Relaxed structures: Hf4VC5

Films of Hf4VC5 were cut with (001) or (110) faces. Each has the bulk's composition, and bare surfaces. Indices refer to the conventional cell of the ordered crystal (I4/mmm). On the cubic axes of the simpler crystal in which V and Hf aren't told apart, (001) is of the type {100} and (110) is of the type {100}. The in-plane lattice was held at the bulk's, and all atoms relaxed.

The (001) surface of Hf4VC5 (I4/mmm), 11.2 Å film, relaxed in r2SCAN:
10
Lattice="3.2339 0 0 0 3.2339 0 0 0 21.9473" pbc="T T F"
C 0 0 6.459
Hf 1.617 1.617 6.568
Hf 0 0 8.818
C 1.617 1.617 8.811
C 0 0 10.974
V 1.617 1.617 10.974
Hf 0 0 13.129
C 1.617 1.617 13.137
Hf 1.617 1.617 15.379
C 0 0 15.488

The (001) surface of Hf4VC5 (I4/mmm), 11.2 Å film, relaxed in PBEsol:
10
Lattice="3.2103 0 0 0 3.2103 0 0 0 21.9473" pbc="T T F"
C 0 0 6.477
Hf 1.605 1.605 6.597
Hf 0 0 8.828
C 1.605 1.605 8.824
C 0 0 10.974
V 1.605 1.605 10.974
Hf 0 0 13.12
C 1.605 1.605 13.123
Hf 1.605 1.605 15.35
C 0 0 15.47

The (110) surface of Hf4VC5 (I4/mmm), 9.1 Å film, relaxed in r2SCAN:
40
Lattice="11.5543 -0.0004 0 -0.905 4.483 0 0 0 19.8102" pbc="T T F"
C 4.414 0.891 6.41
C 6.235 3.591 6.41
Hf 6.693 1.351 6.502
C 9.048 1.826 6.496
C 1.602 2.656 6.496
Hf 3.956 3.131 6.502
Hf 2.125 0.429 6.552
Hf 8.524 4.054 6.552
C 0 0 6.731
V -0.452 2.241 6.856
C 6.676 1.348 8.728
C 3.973 3.135 8.728
V 0 0 8.813
C 2.135 0.431 8.756
Hf 4.424 0.893 8.756
Hf 8.919 1.8 8.803
C -0.452 2.241 8.781
Hf 1.73 2.682 8.803
Hf 6.225 3.589 8.756
C 8.515 4.052 8.756
C 0 0 11.029
Hf 2.183 0.441 11.007
V -0.452 2.241 10.997
Hf 8.467 4.042 11.007
C 4.426 0.893 11.082
Hf 6.678 1.348 11.054
C 8.967 1.81 11.054
C 1.682 2.672 11.054
Hf 3.972 3.135 11.054
C 6.224 3.589 11.082
V 0 0 12.954
C -0.452 2.241 13.079
C 2.054 0.415 13.314
Hf 4.409 0.89 13.308
Hf 8.977 1.812 13.259
Hf 1.672 2.67 13.259
Hf 6.241 3.593 13.308
C 8.595 4.068 13.314
C 6.687 1.35 13.4
C 3.962 3.133 13.4

The (110) surface of Hf4VC5 (I4/mmm), 9.1 Å film, relaxed in PBEsol:
40
Lattice="11.4722 0 0 -0.8984 4.4503 0 0 0 19.8102" pbc="T T F"
C 4.381 0.884 6.42
C 6.192 3.566 6.42
Hf 6.647 1.342 6.526
C 8.98 1.813 6.509
C 1.593 2.637 6.509
Hf 3.927 3.109 6.526
Hf 2.115 0.427 6.574
Hf 8.459 4.023 6.574
C 0 0 6.74
V -0.449 2.225 6.871
C 6.629 1.338 8.739
C 3.945 3.112 8.739
V 0 0 8.83
C 2.116 0.427 8.764
Hf 4.392 0.887 8.766
Hf 8.854 1.787 8.81
C -0.449 2.225 8.801
Hf 1.72 2.663 8.81
Hf 6.182 3.564 8.766
C 8.458 4.023 8.764
C 0 0 11.01
Hf 2.169 0.438 11
Hf 6.631 1.339 11.044
C 8.907 1.798 11.046
V -0.449 2.225 10.98
C 1.666 2.652 11.046
Hf 3.942 3.112 11.044
Hf 8.404 4.012 11
C 4.394 0.887 11.071
C 6.179 3.563 11.071
V 0 0 12.939
C -0.449 2.225 13.07
Hf 8.908 1.798 13.236
Hf 1.666 2.652 13.236
C 2.043 0.412 13.301
Hf 4.376 0.883 13.284
Hf 6.198 3.567 13.284
C 8.531 4.038 13.301
C 6.642 1.341 13.39
C 3.932 3.11 13.39
